Relaxed structures: Ba2As

In Ba2As, one As atom in 10 was replaced by P, Sn or Pb. All runs used one cell of 30 atoms, in which the atoms and the lattice relaxed.

Ba2As (I4/mmm), relaxed in r2SCAN:
{"group": "I4/mmm", "cell": {"a": 5.03, "c": 18.021}, "sites": [["As", "4e", 0, 0, 0.3672], ["Ba", "4c", 0, 0.5, 0], ["Ba", "4e", 0, 0, 0.1836]]}

Ba2As (I4/mmm), relaxed in HSE06:
{"group": "I4/mmm", "cell": {"a": 5.054, "c": 17.97}, "sites": [["As", "4e", 0, 0, 0.3675], ["Ba", "4c", 0, 0.5, 0], ["Ba", "4e", 0, 0, 0.1836]]}

Ba2As (I4/mmm), relaxed in HISS:
{"group": "I4/mmm", "cell": {"a": 5.052, "c": 17.949}, "sites": [["As", "4e", 0, 0, 0.3673], ["Ba", "4c", 0, 0.5, 0], ["Ba", "4e", 0, 0, 0.1833]]}

P substituting for As in Ba2As (I4/mmm), 1 in 10, relaxed in r2SCAN:
{"group": "I4", "cell": {"a": 11.228, "c": 17.98}, "sites": [["As", "2a", 0, 0, 0.4325], ["As", "8c", 0.1, 0.3001, 0.6671], ["As", "8c", 0.1009, 0.3001, 0.933], ["Ba", "2a", 0, 0, 0.6168], ["Ba", "2a", 0, 0, 0.9873], ["Ba", "4b", 0, 0.5, 0.3012], ["Ba", "8c", 0.0993, 0.3005, 0.1163], ["Ba", "8c", 0.0994, 0.2981, 0.4833], ["Ba", "8c", 0.0995, 0.802, 0.2974], ["Ba", "8c", 0.0996, 0.8006, 0.801], ["P", "2a", 0, 0, 0.1687]]}

P substituting for As in Ba2As (I4/mmm), 1 in 10, relaxed in PBEsol:
{"group": "I4", "cell": {"a": 10.944, "c": 17.746}, "sites": [["As", "2a", 0, 0, 0.4314], ["As", "8c", 0.1, 0.3, 0.6683], ["As", "8c", 0.1011, 0.3002, 0.9319], ["Ba", "2a", 0, 0, 0.6153], ["Ba", "2a", 0, 0, 0.9886], ["Ba", "4b", 0, 0.5, 0.3006], ["Ba", "8c", 0.0992, 0.2988, 0.4846], ["Ba", "8c", 0.0993, 0.2993, 0.1151], ["Ba", "8c", 0.0993, 0.8007, 0.8009], ["Ba", "8c", 0.0995, 0.8023, 0.2976], ["P", "2a", 0, 0, 0.1698]]}

P substituting for As in Ba2As (I4/mmm), 1 in 10, relaxed in HSE06:
{"group": "I4", "cell": {"a": 11.284, "c": 17.922}, "sites": [["As", "2a", 0, 0, 0.4321], ["As", "8c", 0.0997, 0.3002, 0.6675], ["As", "8c", 0.1011, 0.3, 0.9327], ["Ba", "2a", 0, 0, 0.617], ["Ba", "2a", 0, 0, 0.9878], ["Ba", "4b", 0, 0.5, 0.3019], ["Ba", "8c", 0.0991, 0.3017, 0.1163], ["Ba", "8c", 0.0995, 0.8019, 0.2967], ["Ba", "8c", 0.0997, 0.2972, 0.4831], ["Ba", "8c", 0.1, 0.8007, 0.8012], ["P", "2a", 0, 0, 0.1692]]}

Sn substituting for As in Ba2As (I4/mmm), 1 in 10, relaxed in r2SCAN:
{"group": "I4", "cell": {"a": 11.351, "c": 18.084}, "sites": [["As", "2a", 0, 0, 0.435], ["As", "8c", 0.0958, 0.3025, 0.9319], ["As", "8c", 0.0965, 0.297, 0.6681], ["Ba", "2a", 0, 0, 0.6175], ["Ba", "2a", 0, 0, 0.9772], ["Ba", "4b", 0, 0.5, 0.2946], ["Ba", "8c", 0.0985, 0.3055, 0.4846], ["Ba", "8c", 0.0992, 0.798, 0.3039], ["Ba", "8c", 0.104, 0.8003, 0.8002], ["Ba", "8c", 0.1055, 0.298, 0.1154], ["Sn", "2a", 0, 0, 0.1649]]}

Sn substituting for As in Ba2As (I4/mmm), 1 in 10, relaxed in PBEsol:
{"group": "I4", "cell": {"a": 11.054, "c": 17.888}, "sites": [["As", "2a", 0, 0, 0.4337], ["As", "8c", 0.0961, 0.3018, 0.9311], ["As", "8c", 0.0974, 0.2978, 0.6691], ["Ba", "2a", 0, 0, 0.6166], ["Ba", "2a", 0, 0, 0.9779], ["Ba", "4b", 0, 0.5, 0.2979], ["Ba", "8c", 0.0995, 0.7967, 0.3028], ["Ba", "8c", 0.101, 0.3023, 0.4855], ["Ba", "8c", 0.1032, 0.3019, 0.1143], ["Ba", "8c", 0.1032, 0.7995, 0.7998], ["Sn", "2a", 0, 0, 0.1655]]}

Sn substituting for As in Ba2As (I4/mmm), 1 in 10, relaxed in HSE06:
{"group": "I4", "cell": {"a": 11.486, "c": 17.964}, "sites": [["As", "2a", 0, 0, 0.8339], ["As", "8c", 0.0929, 0.3039, 0.3316], ["As", "8c", 0.096, 0.2929, 0.068], ["Ba", "2a", 0, 0, 0.0162], ["Ba", "2a", 0, 0, 0.3774], ["Ba", "4b", 0, 0.5, 0.1835], ["Ba", "8c", 0.0894, 0.3164, 0.885], ["Ba", "8c", 0.0987, 0.7985, 0.708], ["Ba", "8c", 0.1029, 0.8001, 0.2018], ["Ba", "8c", 0.1185, 0.2866, 0.5153], ["Sn", "2a", 0, 0, 0.5665]]}

Pb substituting for As in Ba2As (I4/mmm), 1 in 10, relaxed in r2SCAN:
{"group": "I4", "cell": {"a": 11.359, "c": 18.095}, "sites": [["As", "2a", 0, 0, 0.435], ["As", "8c", 0.0957, 0.3025, 0.9319], ["As", "8c", 0.0962, 0.2971, 0.668], ["Ba", "2a", 0, 0, 0.6173], ["Ba", "2a", 0, 0, 0.9765], ["Ba", "4b", 0, 0.5, 0.2949], ["Ba", "8c", 0.0993, 0.7976, 0.3044], ["Ba", "8c", 0.0997, 0.3058, 0.4846], ["Ba", "8c", 0.1041, 0.8003, 0.7999], ["Ba", "8c", 0.1058, 0.2993, 0.1154], ["Pb", "2a", 0, 0, 0.1644]]}

Pb substituting for As in Ba2As (I4/mmm), 1 in 10, relaxed in PBEsol:
{"group": "I4", "cell": {"a": 11.064, "c": 17.9}, "sites": [["As", "2a", 0, 0, 0.4337], ["As", "8c", 0.0959, 0.3017, 0.9311], ["As", "8c", 0.0972, 0.2978, 0.6691], ["Ba", "2a", 0, 0, 0.6165], ["Ba", "2a", 0, 0, 0.9768], ["Ba", "4b", 0, 0.5, 0.2981], ["Ba", "8c", 0.0995, 0.7961, 0.3035], ["Ba", "8c", 0.1021, 0.3027, 0.4856], ["Ba", "8c", 0.1034, 0.7994, 0.7995], ["Ba", "8c", 0.1036, 0.3033, 0.1143], ["Pb", "2a", 0, 0, 0.1648]]}

Pb substituting for As in Ba2As (I4/mmm), 1 in 10, relaxed in HSE06:
{"group": "I4", "cell": {"a": 11.495, "c": 17.975}, "sites": [["As", "2a", 0, 0, 0.4339], ["As", "8c", 0.0931, 0.3039, 0.9316], ["As", "8c", 0.0955, 0.293, 0.668], ["Ba", "2a", 0, 0, 0.6159], ["Ba", "2a", 0, 0, 0.9767], ["Ba", "4b", 0, 0.5, 0.2841], ["Ba", "8c", 0.0908, 0.3165, 0.4851], ["Ba", "8c", 0.0988, 0.7981, 0.3085], ["Ba", "8c", 0.1029, 0.8002, 0.8014], ["Ba", "8c", 0.1186, 0.2882, 0.1152], ["Pb", "2a", 0, 0, 0.1662]]}

Pb substituting for As in Ba2As (I4/mmm), 1 in 10, relaxed in HISS:
{"group": "I4", "cell": {"a": 11.47, "c": 17.966}, "sites": [["As", "2a", 0, 0, 0.4342], ["As", "8c", 0.0936, 0.3038, 0.9318], ["As", "8c", 0.0956, 0.2936, 0.6679], ["Ba", "2a", 0, 0, 0.6163], ["Ba", "2a", 0, 0, 0.9766], ["Ba", "4b", 0, 0.5, 0.2857], ["Ba", "8c", 0.0916, 0.3151, 0.4848], ["Ba", "8c", 0.099, 0.7981, 0.3078], ["Ba", "8c", 0.103, 0.8004, 0.8012], ["Ba", "8c", 0.1171, 0.2896, 0.1155], ["Pb", "2a", 0, 0, 0.1658]]}
